Relaxed structures: RuRhAgAl

In RuRhAgAl, one Ru atom in 8 was replaced by Mn or Fe. All runs used one cell of 32 atoms, in which the atoms and the lattice relaxed.

Mn substituting for Ru in RuRhAgAl (F-43m), 1 in 8, spin-polarized, relaxed in PBE (VASP):
{"group": "F-43m", "cell": {"a": 12.38}, "sites": [["Ag", "16e", 0.1251, 0.1251, 0.1251], ["Ag", "16e", 0.1274, 0.1274, 0.6274], ["Al", "16e", 0.12, 0.12, 0.88], ["Al", "16e", 0.1241, 0.1241, 0.3759], ["Mn", "4d", 0.25, 0.25, 0.75], ["Rh", "4a", 0, 0, 0], ["Rh", "4b", 0, 0, 0.5], ["Rh", "24g", 0.0001, 0.25, 0.25], ["Ru", "4c", 0.25, 0.25, 0.25], ["Ru", "24f", 0, 0, 0.2521]]}

Fe substituting for Ru in RuRhAgAl (F-43m), 1 in 8, spin-polarized, relaxed in PBE (VASP):
{"group": "F-43m", "cell": {"a": 12.362}, "sites": [["Ag", "16e", 0.125, 0.125, 0.125], ["Ag", "16e", 0.1279, 0.1279, 0.6279], ["Al", "16e", 0.1215, 0.1215, 0.8785], ["Al", "16e", 0.1243, 0.1243, 0.3757], ["Fe", "4d", 0.25, 0.25, 0.75], ["Rh", "4a", 0, 0, 0], ["Rh", "4b", 0, 0, 0.5], ["Rh", "24g", 0.0002, 0.25, 0.25], ["Ru", "4c", 0.25, 0.25, 0.25], ["Ru", "24f", 0, 0, 0.2519]]}
